Computed properties of Sr2HgBi2 (Ibam)

This crystal was derived from Ba2HgBi2 (Ibam; itself made from Ba2ZnSb2 by substitution) by replacing Ba by Sr.

The geometry is from PBEsol (VASP, 520 eV cutoff) under symmetry constraints. Values from the machine-learned potential MACE-MPA-0 follow a separate relaxation.

Computing times, on virtual CPUs of a shared server
Method | k-points | One run
PBEsol (VASP) | 6×6×6 | 2.6 min on 8 CPUs
revTPSS (VASP) | 6×6×6 | 4.4 min on 12 CPUs
MACE-MPA-0 | n/a | under 1 s on 1 CPU
One run is the wall time to compute the 10-atom cell from scratch, at fixed geometry with those k-points, plus any analysis of its bands, orbitals and charges, which differs between methods.

The density of states is a broadened average over interpolated bands, and can be 20% or more from the value at the Fermi level itself.

Property | Method and value
Formation energy (eV/atom) | PBEsol gives −0.697, MACE-MPA-0 gives −0.658
Volume per atom (Å³) | PBEsol gives 34.73, MACE-MPA-0 gives 36.75
Bulk modulus (GPa) | MACE-MPA-0 gives 31
Density of states within 0.4 eV of E_F (states/eV per atom) | PBEsol gives 0.23

It has no band gap in PBEsol, and the states at the Fermi level are mainly Bi p.

At 0 K, MACE-MPA-0 finds no imaginary vibration in a supercell of 80 atoms.

{"space_group": "Ibam (No. 72)", "abc_angstrom": [7.093, 13.936, 7.027], "angles": [90, 90, 90], "sites": [["Sr", "8j", 0.2889, 0.3689, 0], ["Hg", "4b", 0, 0.5, 0.25], ["Bi", "8j", 0.2666, 0.1278, 0]]}